Crystal record: PdAu4SnAs2 (Immm)

PdAu4SnAs2 was derived from Ni5SnAs2 (Immm) by replacing Ni by Au, then replacing 20% of the Au by Pd in an ordered pattern.

Our DFT code relaxed the cell in PBEsol, with our DFT code's soft PAW datasets, plane waves to 420 eV, Gaussian smearing of 0.1 eV. A copy was also relaxed with the hybrid HSE06 (our DFT code), the machine-learned potential PET-MAD-S 1.6 and r2SCAN (VASP).

Computing times, on virtual CPUs of a shared AMD EPYC server
Method | k-points | One run
PBEsol (our DFT code) | 9×9×9 | 96 s on 1 CPU
r2SCAN (VASP) | 9×9×9 | not given
HSE06 (our DFT code) | 7×7×7 | 67 s on 8 CPUs
PET-MAD-S 1.6 | n/a | under 1 s on 1 CPU
One run is the wall time to compute the 8-atom cell from scratch, at fixed geometry with those k-points, plus any analysis of its bands, orbitals and charges, which differs between methods.

HSE06 tends to make a metal's bands too wide and its moments too large, so a GGA is often nearer to measurement. The density of states is a broadened average over interpolated bands, and can be 20% or more from the value at the Fermi level itself.

The crystal is orthorhombic (Immm). Its primitive cell in extended XYZ format, in Å:
8
Lattice="-4.1715 0 0 0 5.6422 0 2.0858 -2.8211 -6.4045" pbc="T T T"
Pd 0 0 0
Au -2.086 4.245 -1.524
Au 0 -1.424 -4.88
Au -2.086 1.397 -1.524
Au 0 1.424 -4.88
As -2.086 2.821 -3.738
As 0 0 -2.666
Sn 0 2.821 0

At 0 K, PET-MAD-S 1.6 finds no imaginary vibration in a supercell of 32 atoms.

Property | Method and value
Formation energy (eV/atom) | PBEsol gives −0.024, HSE06 gives −0.010, PET-MAD-S 1.6 gives 0.028, r2SCAN gives 0.023
Volume per atom (Å³) | PBEsol gives 18.84, HSE06 gives 19.24, PET-MAD-S 1.6 gives 19.38, r2SCAN gives 19.33
Bulk modulus (GPa) | PET-MAD-S 1.6 gives 107
Density of states within 0.4 eV of E_F (states/eV per atom) | PBEsol gives 0.43, HSE06 gives 0.34, r2SCAN gives 0.42

It has no band gap in PBEsol. It has none in HSE06 either.